Relaxed structures: CrTaO4

Films of CrTaO4 with (100) faces were cut to different thicknesses. Each has the bulk's composition, and bare surfaces. Indices refer to the conventional cell of the ordered crystal (Pmn21). The in-plane lattice was held at the bulk's, and all atoms relaxed.

The (100) surface of CrTaO4 (Pmn21), 4.5 Å film, spin-polarized, relaxed in PBEsol:
18
Lattice="9.9265 0 0 0 4.704 0 0 0 16.0315" pbc="T T F"
O 3.325 4.228 5.069
O 9.92 0.737 6.512
O 5.02 1.564 6.535
Ta 3.768 0.242 6.583
O 7.19 3.262 6.583
Cr 8.688 2.046 6.657
O 2.39 0.615 8.016
O 7.608 1.14 8.016
Ta 6.249 2.543 8.016
O 9.637 3.043 8.016
O 4.55 3.793 8.016
Cr 0.482 4.693 8.016
Ta 3.768 0.242 9.449
Cr 8.688 2.046 9.374
O 7.19 3.262 9.449
O 9.92 0.737 9.519
O 5.02 1.564 9.497
O 3.325 4.228 10.963

The (100) surface of CrTaO4 (Pmn21), 6.1 Å film, spin-polarized, relaxed in PBEsol:
24
Lattice="9.9265 0 0 0 4.704 0 0 0 17.5472" pbc="T T F"
O 3.435 4.262 5.689
O 7.881 3.328 6.143
O 5.378 1.78 6.356
O 0.391 0.487 6.615
Cr 9.231 1.843 6.619
Ta 4.115 0.484 6.987
Ta 6.678 2.751 7.347
O 7.813 1.259 7.799
O 5.227 4.012 7.936
O 0.031 2.806 8.046
Cr 1.01 4.394 8.102
O 2.67 0.818 8.226
O 7.256 3.17 9.321
Cr 8.917 2.042 9.445
O 9.896 0.454 9.501
O 4.699 1.66 9.611
O 2.113 3.611 9.748
Ta 3.249 0.399 10.2
Ta 5.811 2.836 10.56
O 9.535 2.839 10.932
Cr 0.695 4.195 10.928
O 4.549 4.132 11.191
O 2.045 0.976 11.404
O 6.491 1.91 11.859

The (100) surface of CrTaO4 (Pmn21), 7.6 Å film, spin-polarized, relaxed in PBEsol:
30
Lattice="9.9265 0 0 0 4.704 0 0 0 19.0629" pbc="T T F"
O 3.292 4.066 5.168
O 5.271 1.443 6.428
Ta 3.908 0.166 6.58
O 0.108 0.886 6.628
O 7.215 3.366 6.591
Cr 8.854 2.156 6.757
O 2.613 0.806 7.832
Ta 6.242 2.445 7.804
O 4.541 3.676 8.003
O 7.745 1.278 8.083
O 9.537 3.25 8.081
Cr 0.766 4.694 8.072
O 0.237 1.037 9.531
O 4.934 1.369 9.531
Cr 8.726 2.279 9.531
O 6.875 3.25 9.531
O 1.886 3.819 9.531
Ta 3.601 4.695 9.531
O 7.745 1.278 10.98
O 9.537 3.25 10.982
Cr 0.766 4.694 10.99
O 4.541 3.676 11.06
O 2.613 0.806 11.231
Ta 6.242 2.445 11.259
Cr 8.854 2.156 12.306
O 0.108 0.886 12.435
Ta 3.908 0.166 12.483
O 7.215 3.366 12.472
O 5.271 1.443 12.635
O 3.292 4.066 13.895

The (100) surface of CrTaO4 (Pmn21), 9.1 Å film, spin-polarized, relaxed in PBEsol:
36
Lattice="9.9265 0 0 0 4.704 0 0 0 20.5786" pbc="T T F"
O 3.436 4.255 5.439
O 7.934 3.344 6.11
O 5.558 1.651 6.19
Ta 4.196 0.42 6.735
O 0.54 0.617 6.675
Cr 9.372 1.956 6.656
Ta 6.736 2.691 7.27
O 5.192 3.887 7.721
O 7.957 1.319 7.849
O 2.928 0.821 8.131
O 0.065 2.96 8.091
Cr 1.13 4.469 8.155
O 7.266 3.363 9.2
Cr 8.986 2.063 9.478
O 0.391 0.737 9.6
O 5.118 1.527 9.59
O 2.236 3.664 9.702
Ta 3.615 0.239 9.991
Ta 6.312 2.591 10.588
O 7.69 1.312 10.876
O 9.536 3.089 10.979
O 4.809 3.879 10.989
Cr 0.94 4.415 11.1
O 2.661 1.011 11.379
Cr 8.796 2.117 12.424
O 6.998 3.173 12.448
O 9.862 0.608 12.487
O 1.969 3.671 12.729
O 4.735 1.535 12.857
Ta 3.191 0.339 13.309
Ta 5.73 2.772 13.844
O 9.387 2.969 13.904
Cr 0.555 4.308 13.923
O 4.369 4.003 14.389
O 1.992 0.992 14.469
O 6.49 1.903 15.14
